Relaxed structures: Hf2Zr3N5

One point defect at a time was put into Hf2Zr3N5: Zr vacancy (site 1 of 2); Hf vacancy; H interstitial. The perfect cell has 30 atoms. Its lattice was held, and the atoms relaxed.

Hf2Zr3N5 (C2/m), relaxed in r2SCAN:
{"group": "C2/m", "cell": {"a": 10.743, "b": 3.217, "c": 7.909, "beta": 119.63}, "sites": [["Hf", "4i", 0.1985, 0, 0.7976], ["N", "2c", 0, 0, 0.5], ["N", "4i", 0.1066, 0.5, 0.9018], ["N", "4i", 0.2035, 0, 0.296], ["Zr", "2a", 0, 0, 0], ["Zr", "4i", 0.1018, 0.5, 0.3994]]}

A neutral Zr vacancy (site 1 of 2) in Hf2Zr3N5 (C2/m), 30-atom cell, relaxed in r2SCAN:
29
Lattice="-5.3713 -4.8255 0.0016 -5.3713 4.8255 0.0016 3.9084 0 -6.8753" pbc="T T T"
Zr -1.46 -1.584 -6.833
Zr -6.813 0 -6.79
Zr -1.46 1.584 -6.833
N -2.983 0 -6.295
N -2.984 -3.221 -6.203
N -2.984 3.221 -6.203
Hf -4.282 -1.558 -5.459
Hf -4.282 1.558 -5.459
Hf 0.925 0 -5.437
N -0.39 -1.669 -4.87
N -0.39 1.669 -4.87
N -5.789 0 -4.815
Zr -1.928 -3.142 -4.129
Zr -1.928 3.142 -4.129
N 1.964 0 -3.468
N -3.48 -1.666 -3.399
N -3.48 1.666 -3.399
Zr -4.987 -3.286 -2.771
Zr -4.864 0 -2.784
Zr -4.987 3.286 -2.771
N -6.394 -1.601 -2.021
N -6.394 1.601 -2.021
N -1.021 0 -1.948
Hf -2.443 -1.579 -1.437
Hf -7.866 0 -1.446
Hf -2.443 1.579 -1.437
N -3.859 -3.224 -0.679
N -3.851 0 -0.681
N -3.859 3.224 -0.679

A neutral Hf vacancy in Hf2Zr3N5 (C2/m), 30-atom cell, relaxed in r2SCAN:
29
Lattice="-5.3713 -4.8255 0.0016 -5.3713 4.8255 0.0016 3.9084 0 -6.8753" pbc="T T T"
Zr -1.367 -1.695 -6.845
Zr -6.739 0.086 -6.843
Zr -1.516 1.608 -6.815
N -2.99 -3.217 -6.167
N -2.904 -0.081 -6.242
N -2.904 3.298 -6.242
Hf -4.392 -1.527 -5.491
Hf 0.98 -0.081 -5.492
N -0.444 1.608 -4.86
N -0.518 -1.521 -4.782
N -5.889 -0.087 -4.78
Zr -1.882 -3.217 -4.189
Zr -2.046 0.081 -4.153
Zr -2.046 3.136 -4.153
N -3.422 -4.819 -3.436
N -3.422 -1.615 -3.436
N -3.414 1.608 -3.293
Zr -4.936 -3.217 -2.822
Zr -4.89 0.04 -2.793
Zr -4.89 3.177 -2.793
N -6.384 -1.61 -2.044
N -1.013 0.001 -2.045
N -6.387 1.608 -2.041
Hf -2.445 -1.646 -1.331
Hf -7.816 0.038 -1.33
Hf -2.393 1.608 -1.306
N -3.859 -3.217 -0.815
N -3.851 0.006 -0.684
N -3.851 3.211 -0.684

A neutral Hf vacancy in Hf2Zr3N5 (C2/m), 30-atom cell, relaxed in PBEsol:
29
Lattice="-5.3308 -4.7953 0.0004 -5.3308 4.7953 0.0004 3.8775 0 -6.8313" pbc="T T T"
Zr -1.368 -1.667 -6.812
Zr -6.699 0.069 -6.812
Zr -1.502 1.598 -6.788
N -2.881 -0.072 -6.193
N -2.881 3.269 -6.193
N -2.945 -3.197 -6.128
Hf -4.362 -1.526 -5.457
Hf 0.969 -0.072 -5.458
N -0.516 -1.523 -4.758
N -5.847 -0.076 -4.758
N -0.458 1.598 -4.826
Zr -1.876 -3.197 -4.151
Zr -2.022 0.068 -4.121
Zr -2.022 3.129 -4.121
N -3.394 -4.791 -3.417
N -3.394 -1.602 -3.417
N -3.39 1.598 -3.294
Zr -4.889 -3.197 -2.797
Zr -4.853 0.031 -2.766
Zr -4.853 3.166 -2.766
N -6.332 -1.6 -2.036
N -1.002 0.002 -2.036
N -6.334 1.598 -2.035
Hf -2.426 -1.63 -1.33
Hf -7.757 0.032 -1.33
Hf -2.384 1.598 -1.306
N -3.839 -3.197 -0.789
N -3.832 0.005 -0.678
N -3.832 3.192 -0.678

A neutral H interstitial in Hf2Zr3N5 (C2/m), 30-atom cell, relaxed in r2SCAN:
31
Lattice="-5.3713 -4.8255 0.0016 -5.3713 4.8255 0.0016 3.9084 0 -6.8753" pbc="T T T"
Zr -1.494 1.608 -6.852
N -3.01 -0.102 -6.267
N -3.01 3.319 -6.267
N -2.993 -3.217 -6.193
Hf -4.385 -1.605 -5.483
Hf 0.986 -0.004 -5.484
Hf -4.356 1.608 -5.48
H -2.424 1.608 -5.149
N -0.432 -1.609 -4.838
N -5.804 0.001 -4.836
N -0.311 1.608 -4.828
Zr -1.923 -3.217 -4.132
Zr -1.925 0.025 -4.138
Zr -1.925 3.192 -4.138
N -3.405 -1.597 -3.451
N -3.405 4.814 -3.451
N -3.509 1.608 -3.316
Zr -4.9 -3.217 -2.728
Zr -4.914 -0.032 -2.733
Zr -4.914 3.249 -2.733
N -6.42 -1.601 -2.045
N -1.049 -0.008 -2.047
N -6.383 1.608 -2.026
Hf -2.465 -1.607 -1.392
Hf -7.836 -0.002 -1.391
Hf -2.437 1.608 -1.393
N -3.82 -3.217 -0.659
N -3.862 0.023 -0.666
N -3.862 3.194 -0.666
Zr -5.363 -4.798 -0.012
Zr -5.363 -1.636 -0.012

A neutral H interstitial in Hf2Zr3N5 (C2/m), 30-atom cell, relaxed in PBEsol:
31
Lattice="-5.3308 -4.7953 0.0004 -5.3308 4.7953 0.0004 3.8775 0 -6.8313" pbc="T T T"
Zr -1.479 1.598 -6.814
N -2.956 -3.197 -6.155
N -2.977 -0.093 -6.221
N -2.977 3.29 -6.221
Hf -4.354 -1.596 -5.452
Hf 0.977 -0.002 -5.452
Hf -4.333 1.598 -5.451
H -2.411 1.598 -5.12
N -0.44 -1.598 -4.802
N -5.771 0 -4.801
N -0.334 1.598 -4.788
Zr -1.918 -3.197 -4.105
Zr -1.92 0.016 -4.112
Zr -1.92 3.18 -4.112
N -3.385 -1.588 -3.426
N -3.385 4.784 -3.426
N -3.467 1.598 -3.31
Zr -4.852 -3.197 -2.718
Zr -4.871 -0.022 -2.719
Zr -4.871 3.219 -2.719
N -6.355 -1.599 -2.038
N -1.024 0.001 -2.038
N -6.329 1.598 -2.021
Hf -2.44 -1.596 -1.382
Hf -7.77 -0.002 -1.382
Hf -2.424 1.598 -1.378
N -3.812 -3.197 -0.66
N -3.842 0.017 -0.666
N -3.842 3.18 -0.666
Zr -5.324 -4.777 -0.009
Zr -5.324 -1.616 -0.009
